Relaxed structures: NO2

Hydrostatic pressure was applied to NO2. The atoms and the lattice relaxed at each pressure.

NO2 (P21/c), relaxed in r2SCAN+D3(BJ) (our DFT code) (doubtful):
{"group": "P2_1/c", "cell": {"a": 5.901, "b": 4.655, "c": 6.355, "beta": 119.23}, "sites": [["N", "4e", 0.1616, 0.5051, 0.519], ["O", "4e", 0.2009, 0.1838, 0.9156], ["O", "4e", 0.287, 0.6983, 0.642]]}

NO2 (P21/c), relaxed in rVV10 (our DFT code):
{"group": "P2_1/c", "cell": {"a": 5.921, "b": 4.592, "c": 6.448, "beta": 119.22}, "sites": [["N", "4e", 0.1676, 0.5072, 0.5195], ["O", "4e", 0.2106, 0.1884, 0.9194], ["O", "4e", 0.2917, 0.7091, 0.6397]]}

NO2 (P21/c), relaxed in HSE06+D3 (VASP):
{"group": "P2_1/c", "cell": {"a": 5.887, "b": 4.7, "c": 6.541, "beta": 118.61}, "sites": [["N", "4e", 0.1555, 0.5054, 0.5191], ["O", "4e", 0.1993, 0.1826, 0.9213], ["O", "4e", 0.2782, 0.6985, 0.6376]]}

NO2 (P21/c), relaxed in PBEsol+D3 (SIESTA):
{"group": "P2_1/c", "cell": {"a": 5.773, "b": 4.508, "c": 6.339, "beta": 119.45}, "sites": [["N", "4e", 0.1637, 0.5076, 0.5194], ["O", "4e", 0.2083, 0.1913, 0.9153], ["O", "4e", 0.2931, 0.714, 0.6447]]}

NO2 (P21/c), at 2 GPa, relaxed in r2SCAN+D3(BJ) (our DFT code):
{"group": "P2_1/c", "cell": {"a": 5.673, "b": 4.423, "c": 6.181, "beta": 119.41}, "sites": [["N", "4e", 0.1659, 0.5072, 0.5186], ["O", "4e", 0.2086, 0.193, 0.9151], ["O", "4e", 0.294, 0.7136, 0.6421]]}

NO2 (P21/c), at 2 GPa, relaxed in rVV10 (our DFT code):
{"group": "P2_1/c", "cell": {"a": 5.724, "b": 4.404, "c": 6.252, "beta": 119.41}, "sites": [["N", "4e", 0.1705, 0.5093, 0.5183], ["O", "4e", 0.2158, 0.1953, "11/12"], ["O", "4e", 0.2974, 0.7221, 0.6397]]}

NO2 (P21/c), at 2 GPa, relaxed in HSE06+D3 (VASP):
{"group": "P2_1/c", "cell": {"a": 5.654, "b": 4.451, "c": 6.318, "beta": 118.94}, "sites": [["N", "4e", 0.1599, 0.5077, 0.5188], ["O", "4e", 0.207, 0.1915, 0.9196], ["O", "4e", 0.286, 0.7144, 0.639]]}

NO2 (P21/c), at 2 GPa, relaxed in PBEsol+D3 (SIESTA):
{"group": "P2_1/c", "cell": {"a": 5.608, "b": 4.36, "c": 6.166, "beta": 119.45}, "sites": [["N", "4e", 0.1662, 0.5092, 0.5183], ["O", "4e", 0.2134, 0.1981, 0.9138], ["O", "4e", 0.2975, 0.7253, 0.6435]]}

NO2 (P21/c), at 4 GPa, relaxed in r2SCAN+D3(BJ) (our DFT code):
{"group": "P2_1/c", "cell": {"a": 5.556, "b": 4.315, "c": 6.065, "beta": 119.53}, "sites": [["N", "4e", 0.1674, 0.5085, 0.5181], ["O", "4e", 0.2118, 0.1972, 0.9138], ["O", "4e", 0.2972, 0.7216, 0.6423]]}

NO2 (P21/c), at 4 GPa, relaxed in rVV10 (our DFT code):
{"group": "P2_1/c", "cell": {"a": 5.616, "b": 4.313, "c": 6.124, "beta": 119.56}, "sites": [["N", "4e", 0.1716, 0.5105, 0.5176], ["O", "4e", 0.218, 0.1989, 0.9147], ["O", "4e", 0.3, 0.7292, 0.6398]]}

NO2 (P21/c), at 4 GPa, relaxed in HSE06+D3 (VASP):
{"group": "P2_1/c", "cell": {"a": 5.53, "b": 4.339, "c": 6.168, "beta": 119.09}, "sites": [["N", "4e", 0.1619, 0.5084, 0.5187], ["O", "4e", 0.2104, 0.1965, 0.9181], ["O", "4e", 0.2902, 0.7217, 0.6402]]}

NO2 (P21/c), at 4 GPa, relaxed in PBEsol+D3 (SIESTA):
{"group": "P2_1/c", "cell": {"a": 5.512, "b": 4.282, "c": 6.042, "beta": 119.61}, "sites": [["N", "4e", 0.1671, 0.5108, 0.5172], ["O", "4e", 0.216, 0.2013, 0.9124], ["O", "4e", 0.2991, 0.7332, 0.6421]]}

NO2 (P21/c), at 6 GPa, relaxed in r2SCAN+D3(BJ) (our DFT code) (doubtful):
{"group": "P2_1/c", "cell": {"a": 5.475, "b": 4.243, "c": 5.975, "beta": 119.62}, "sites": [["N", "4e", 0.1683, 0.5094, 0.5177], ["O", "4e", 0.2137, 0.2, 0.9126], ["O", "4e", 0.2991, 0.7271, 0.6425]]}

NO2 (P21/c), at 6 GPa, relaxed in rVV10 (our DFT code):
{"group": "P2_1/c", "cell": {"a": 5.538, "b": 4.251, "c": 6.028, "beta": 119.68}, "sites": [["N", "4e", 0.172, 0.5114, 0.517], ["O", "4e", 0.2194, 0.2013, 0.9132], ["O", "4e", 0.3016, 0.7343, 0.6399]]}

NO2 (P21/c), at 6 GPa, relaxed in HSE06+D3 (VASP):
{"group": "P2_1/c", "cell": {"a": 5.45, "b": 4.258, "c": 6.064, "beta": 119.2}, "sites": [["N", "4e", 0.163, 0.5085, 0.5185], ["O", "4e", 0.2118, 0.2006, 0.9164], ["O", "4e", 0.2935, 0.7258, 0.6418]]}

NO2 (P21/c), at 6 GPa, relaxed in PBEsol+D3 (SIESTA):
{"group": "P2_1/c", "cell": {"a": 5.442, "b": 4.222, "c": 5.949, "beta": 119.78}, "sites": [["N", "4e", 0.1675, 0.5119, 0.5166], ["O", "4e", 0.2176, 0.2037, 0.9112], ["O", "4e", 0.3003, 0.7387, 0.6418]]}
